Relaxed structures: GeS

The amount of Sb in a sheet of GeS was varied, by putting it in place of one S atom in cells of 32, 16 and 8 atoms. In each cell the atoms and the in-plane lattice relaxed.

A sheet of GeS, relaxed in PW91 (VASP) (doubtful: it relaxed to a cell whose proportions differ from the given one's by over 8%):
4
Lattice="0 4.4311 0 -3.68 0 0 0 0 15.6985" pbc="T T F"
Ge -0.92 3.837 6.571
S -2.76 2.184 6.767
S -0.92 4.399 8.932
Ge -2.76 1.621 9.127

Sb substituting for S in a sheet of GeS, 6.25% Sb, spin-polarized, relaxed in r2SCAN (our DFT code):
32
Lattice="-7.1943 9.0564 0 -7.1943 -9.0564 0 0 0 15.6985" pbc="T T F"
Sb -2.698 2.065 6.113
Ge -11.671 -0.72 6.539
Ge -8.113 -0.72 6.539
Ge -7.91 -5.151 6.568
Ge -4.436 -5.182 6.571
Ge -8.154 3.874 6.571
Ge -4.68 3.905 6.568
Ge -4.488 -0.52 6.75
Ge -0.907 -0.52 6.75
S -6.197 -6.783 6.836
S -9.892 -2.356 6.83
S -6.272 -2.261 6.8
S -6.393 2.274 6.836
S -6.318 6.795 6.8
S -2.698 -2.107 6.909
S -9.892 2.246 6.88
S -8.069 -4.586 8.891
S -4.471 -4.477 8.877
S -11.685 -0.047 8.855
S -8.1 -0.047 8.855
Ge -2.698 1.755 8.905
S -4.521 4.471 8.891
S -8.119 4.579 8.877
S -4.518 0.083 9.025
S -0.877 0.083 9.025
Ge -9.892 -3 9.143
Ge -6.304 -2.91 9.124
Ge -6.286 6.146 9.124
Ge -6.215 -7.427 9.175
Ge -2.698 -2.874 9.205
Ge -9.892 1.542 9.17
Ge -6.375 1.63 9.175

Sb substituting for S in a sheet of GeS, 6.25% Sb, spin-polarized, relaxed in PBE (our DFT code):
32
Lattice="-7.4544 8.6025 0 -7.4544 -8.6025 0 0 0 15.6985" pbc="T T F"
Sb -2.795 1.941 6.036
Ge -4.605 -4.85 6.618
Ge -8.218 -4.8 6.631
Ge -12.103 -0.636 6.568
Ge -8.397 -0.636 6.568
Ge -8.44 3.753 6.618
Ge -4.827 3.802 6.631
S -6.523 -2.259 6.703
Ge -4.619 -0.459 6.746
Ge -0.972 -0.459 6.746
S -6.523 6.344 6.703
S -6.445 -6.477 6.766
S -10.25 -2.289 6.763
S -2.795 -2.097 6.829
S -10.25 2.077 6.795
S -6.6 2.126 6.766
S -12.118 -0.103 8.926
S -8.382 -0.103 8.926
Ge -2.795 1.712 8.866
S -8.376 -4.412 8.996
S -4.634 -4.319 8.976
S -4.669 4.19 8.996
S -8.411 4.283 8.976
Ge -6.472 -6.994 9.14
Ge -10.25 -2.77 9.126
Ge -6.524 -2.692 9.084
S -4.675 0.014 9.07
S -0.916 0.014 9.07
Ge -10.25 1.527 9.132
Ge -6.574 1.609 9.14
Ge -6.521 5.91 9.084
Ge -2.795 -2.672 9.184

Sb substituting for S in a sheet of GeS, 12.5% Sb, relaxed in r2SCAN (our DFT code):
16
Lattice="-7.3084 -4.412 0 7.3084 -4.412 0 0 0 15.6985" pbc="T T F"
Sb -2.741 -6.841 6.094
Ge -4.736 -5.021 6.582
Ge -0.745 -5.021 6.582
S 0.996 -6.625 6.79
Ge 2.81 -4.955 6.754
Ge 6.325 -4.955 6.754
S 0.832 -2.213 6.79
S -2.741 -2.17 6.929
Ge -2.741 -7.122 8.868
S -4.567 -4.498 8.928
S -0.914 -4.498 8.928
S 2.73 -4.36 9.036
S 6.405 -4.36 9.036
Ge 0.973 -7.217 9.147
Ge 0.855 -2.805 9.147
Ge -2.741 -2.92 9.226

Sb substituting for S in a sheet of GeS, 12.5% Sb, relaxed in PBE (our DFT code):
16
Lattice="-7.4897 -4.2584 0 7.4897 -4.2584 0 0 0 15.6985" pbc="T T F"
Sb -2.809 -6.597 6.009
Ge -4.857 -4.804 6.638
Ge -0.761 -4.804 6.638
S 1.006 -6.465 6.724
S 0.866 -2.206 6.724
Ge 2.894 -4.735 6.758
Ge 6.468 -4.735 6.758
S -2.809 -2.161 6.862
Ge -2.809 -6.816 8.829
S -4.68 -4.406 9.019
S -0.937 -4.406 9.019
Ge 0.972 -6.91 9.117
S 2.811 -4.244 9.087
S 6.551 -4.244 9.087
Ge 0.9 -2.651 9.117
Ge -2.809 -2.768 9.202

Sb substituting for S in a sheet of GeS, 25% Sb, relaxed in r2SCAN (our DFT code):
8
Lattice="-3.7557 4.2492 0 -3.7557 -4.2492 0 0 0 15.6985" pbc="T T F"
Sb -2.817 1.793 6.139
Ge -4.592 -0.488 6.721
Ge -1.041 -0.488 6.721
S -2.817 -2.077 6.897
S -4.73 -0.024 9.04
S -0.903 -0.024 9.04
Ge -2.817 1.574 8.989
Ge -2.817 -2.669 9.248

Sb substituting for S in a sheet of GeS, 25% Sb, relaxed in PBE (our DFT code):
8
Lattice="-3.8267 4.1879 0 -3.8267 -4.1879 0 0 0 15.6985" pbc="T T F"
Sb -2.87 1.785 6.111
Ge -4.666 -0.464 6.727
Ge -1.074 -0.464 6.727
S -2.87 -2.102 6.85
Ge -2.87 1.583 8.992
S -4.806 -0.052 9.081
S -0.934 -0.052 9.081
Ge -2.87 -2.603 9.226

Sb substituting for S in a sheet of GeS, 25% Sb, relaxed in PW91 (VASP):
8
Lattice="-3.8368 4.179 0 -3.8368 -4.179 0 0 0 15.6985" pbc="T T F"
Sb -2.878 1.783 6.108
Ge -4.68 -0.46 6.723
Ge -1.075 -0.46 6.723
S -2.878 -2.107 6.84
Ge -2.878 1.586 8.999
S -4.817 -0.057 9.087
S -0.938 -0.057 9.087
Ge -2.878 -2.591 9.226
